Trigonal Zn3NiTiSiO8 from first principles

This crystal was built from Ni4TiGeO8 (F-43m) by replacing Ge by Si, then replacing 75% of the Ni by Zn in an ordered pattern.

We optimised the atoms and lattice with plane-wave PBEsol in our DFT code, keeping the symmetry. We then ran PBE+U (VASP; U = 3 eV on Ti d, U = 6.2 eV on Ni d, U = 5 eV on Zn d) on the result. For comparison we relaxed it with the machine-learned potential CHGNet 0.3.0.

Computing times, on virtual CPUs of a shared Intel Xeon (Granite Rapids) server
Method | k-points | One run
PBEsol (our DFT code) | 5×5×5 | 2.8 min on 1 CPU
PBE+U (VASP) | 5×5×5 | not given
CHGNet 0.3.0 | n/a | under 1 s on 1 CPU
One run is the wall time to compute the 14-atom cell from scratch, at fixed geometry with those k-points, plus any analysis of its bands, orbitals and charges, which differs between methods.

Bulk Zn3NiTiSiO8 was computed with parallel spins. At its relaxed geometry under PBEsol, the lower of two antiparallel starts ends within 15 meV per magnetic atom, so the true order is left open.

The crystal is trigonal (R3m). Its primitive cell in POSCAR format:
Zn3NiTiSiO8
1.0
0.0166 4.1192 4.1192
4.1358 0 4.1358
4.1358 4.1358 0
O Ti Zn Ni Si
8 1 3 1 1
Direct
0.88 0.3822 0.8689
0.88 0.8689 0.3822
0.88 0.8689 0.8689
0.3854 0.8715 0.8715
0.3629 0.9001 0.3685
0.3629 0.3685 0.9001
0.3629 0.3685 0.3685
0.8923 0.3692 0.3692
0.0035 0.9988 0.9988
0.6237 0.1271 0.6246
0.6237 0.6246 0.1271
0.6237 0.6246 0.6246
0.1238 0.6254 0.6254
0.2452 0.2516 0.2516

Property | PBEsol | PBE+U | CHGNet 0.3.0
Band gap (eV) | 1.29 | 3.11 | n/a
Formation energy (eV/atom) | −1.939 | n/a | n/a
Spin moment per atom (μB) | 0.14 | 0.14 | n/a
Volume per atom (Å³) | 10.04 | n/a | 10.53
Bulk modulus (GPa) | 192 | n/a | 163

In PBEsol the valence edge is mainly O p and Ni d; the conduction edge is mainly Ni d.

At 0 K, PBEsol finds no imaginary vibration at the zone centre.